Relaxed structures: AlAsS4

In AlAsS4, every Al atom was replaced by Ga or In. Each began in the structure of AlAsS4, and the atoms and the lattice relaxed within its symmetry.

GaAsS4 (I-4), held on the lattice of AlAsS4, relaxed in r2SCAN (VASP) (doubtful: two programs disagree under PBEsol):
{"group": "I-4", "cell": {"a": 5.693, "c": 8.938}, "sites": [["As", "2d", 0, 0.5, 0.75], ["Ga", "2a", 0, 0, 0], ["S", "8g", 0.2296, 0.2671, 0.8767]]}

GaAsS4 (I-4), held on the lattice of AlAsS4, relaxed in PBEsol (VASP) (doubtful: two programs disagree under PBEsol):
{"group": "I-4", "cell": {"a": 5.609, "c": 8.887}, "sites": [["As", "2d", 0, 0.5, 0.75], ["Ga", "2a", 0, 0, 0], ["S", "8g", 0.2324, 0.7391, 0.6217]]}
